Relaxed structures: SnSi3O8

In SnSi3O8, every Sn atom was replaced by Ti, Ge or Hf. Each began in the structure of SnSi3O8, and the atoms and the lattice relaxed within its symmetry.

SnSi3O8 (P2/m), relaxed in PBEsol (GPAW):
{"group": "P2/m", "cell": {"a": 4.32, "b": 2.822, "c": 8.784, "beta": 90.32}, "sites": [["O", "2m", 0.3033, 0, 0.8583], ["O", "2m", 0.3151, 0, 0.3227], ["O", "2n", 0.1919, 0.5, 0.0919], ["O", "2n", 0.2274, 0.5, 0.6136], ["Si", "1a", 0, 0, 0], ["Si", "2n", 0.4983, 0.5, 0.2325], ["Sn", "1c", 0, 0, 0.5]]}

TiSi3O8 (P2/m), relaxed in PBEsol (GPAW):
{"group": "P2/m", "cell": {"a": 4.306, "b": 2.743, "c": 8.688, "beta": 90.07}, "sites": [["O", "2m", 0.3063, 0, 0.8556], ["O", "2m", 0.3116, 0, 0.331], ["O", "2n", 0.19, 0.5, 0.0943], ["O", "2n", 0.2161, 0.5, 0.6076], ["Si", "1a", 0, 0, 0], ["Si", "2n", 0.497, 0.5, 0.2378], ["Ti", "1c", 0, 0, 0.5]]}

HfSi3O8 (P2/m), relaxed in PBEsol (GPAW):
{"group": "P2/m", "cell": {"a": 4.348, "b": 2.823, "c": 8.846, "beta": 90.14}, "sites": [["Hf", "1c", 0, 0, 0.5], ["O", "2m", 0.306, 0, 0.8613], ["O", "2m", 0.3127, 0, 0.3205], ["O", "2n", 0.1887, 0.5, 0.0923], ["O", "2n", 0.2309, 0.5, 0.6171], ["Si", "1a", 0, 0, 0], ["Si", "2n", 0.4967, 0.5, 0.2297]]}

GeSi3O8 (P2/m), held on the lattice of SnSi3O8, relaxed in r2SCAN (VASP):
{"group": "P2/m", "cell": {"a": 4.302, "b": 2.809, "c": 8.747, "beta": 90.32}, "sites": [["Ge", "1c", 0, 0, 0.5], ["O", "2m", 0.3035, 0, 0.8501], ["O", "2m", 0.3162, 0, 0.3353], ["O", "2n", 0.1936, 0.5, 0.0933], ["O", "2n", 0.2032, 0.5, 0.6015], ["Si", "1a", 0, 0, 0], ["Si", "2n", 0.5, 0.5, 0.2426]]}

GeSi3O8 (P2/m), held on the lattice of SnSi3O8, relaxed in PBEsol (GPAW):
{"group": "P2/m", "cell": {"a": 4.32, "b": 2.822, "c": 8.784, "beta": 90.32}, "sites": [["Ge", "1c", 0, 0, 0.5], ["O", "2m", 0.3037, 0, 0.8499], ["O", "2m", 0.3155, 0, 0.3355], ["O", "2n", 0.1936, 0.5, 0.0932], ["O", "2n", 0.2037, 0.5, 0.6014], ["Si", "1a", 0, 0, 0], ["Si", "2n", 0.4998, 0.5, 0.2427]]}
